Relaxed structures: BaYAs

Films of BaYAs with (100) faces were cut to different thicknesses. Each has the bulk's composition, and bare surfaces. Indices refer to the conventional cell of the ordered crystal (I4/mmm). The in-plane lattice was held at the bulk's, and all atoms relaxed.

BaYAs (I4/mmm), relaxed in PBE (Quantum ESPRESSO):
{"group": "I4/mmm", "cell": {"a": 4.432, "c": 17.562}, "sites": [["As", "4e", 0, 0, 0.1514], ["Ba", "4c", 0, 0.5, 0], ["Y", "4e", 0, 0, 0.3148]]}

The (100) surface of BaYAs (I4/mmm), 4.5 Å film, relaxed in PBE (Quantum ESPRESSO):
12
Lattice="17.5616 0 0 0 4.432 0 0 0 15.232" pbc="T T F"
Ba 0 0 5.393
Ba 8.781 0 6.403
Y 3.554 2.216 6.501
Y 14.007 2.216 6.501
As 6.361 2.216 7.396
As 11.201 2.216 7.396
As 2.42 0 7.836
As 15.142 0 7.836
Y 5.227 0 8.731
Y 12.335 0 8.731
Ba 0 2.216 8.829
Ba 8.781 2.216 9.839

The (100) surface of BaYAs (I4/mmm), 6.7 Å film, relaxed in PBE (Quantum ESPRESSO):
18
Lattice="17.5616 0 0 0 4.432 0 0 0 17.4641" pbc="T T F"
Ba 0 0 5.135
Ba 8.781 0 5.552
As 6.337 2.216 6.625
As 11.224 2.216 6.625
Y 3.517 2.216 6.922
Y 14.045 2.216 6.922
As 2.898 0 8.732
Y 5.834 0 8.732
Y 11.728 0 8.732
As 14.663 0 8.732
Ba 0 2.216 8.732
Ba 8.781 2.216 8.732
Y 3.517 2.216 10.543
Y 14.045 2.216 10.543
As 6.337 2.216 10.839
As 11.224 2.216 10.839
Ba 8.781 0 11.912
Ba 0 0 12.329

The (100) surface of BaYAs (I4/mmm), 8.9 Å film, relaxed in PBE (Quantum ESPRESSO):
24
Lattice="17.5616 0 0 0 4.432 0 0 0 19.6961" pbc="T T F"
Ba 0 0 4.022
Ba 8.781 0 6.032
Y 3.679 2.216 6.885
Y 13.882 2.216 6.885
As 6.454 2.216 7.054
As 11.108 2.216 7.054
Ba 0 2.216 7.459
As 2.845 0 8.519
As 14.717 0 8.519
Y 5.706 0 9.054
Y 11.856 0 9.054
Ba 8.781 2.216 9.306
Ba 0 0 10.39
Y 3.075 2.216 10.642
Y 14.487 2.216 10.642
As 5.936 2.216 11.177
As 11.626 2.216 11.177
Ba 8.781 0 12.238
As 2.327 0 12.642
As 15.234 0 12.642
Y 5.101 0 12.811
Y 12.46 0 12.811
Ba 0 2.216 13.665
Ba 8.781 2.216 15.674
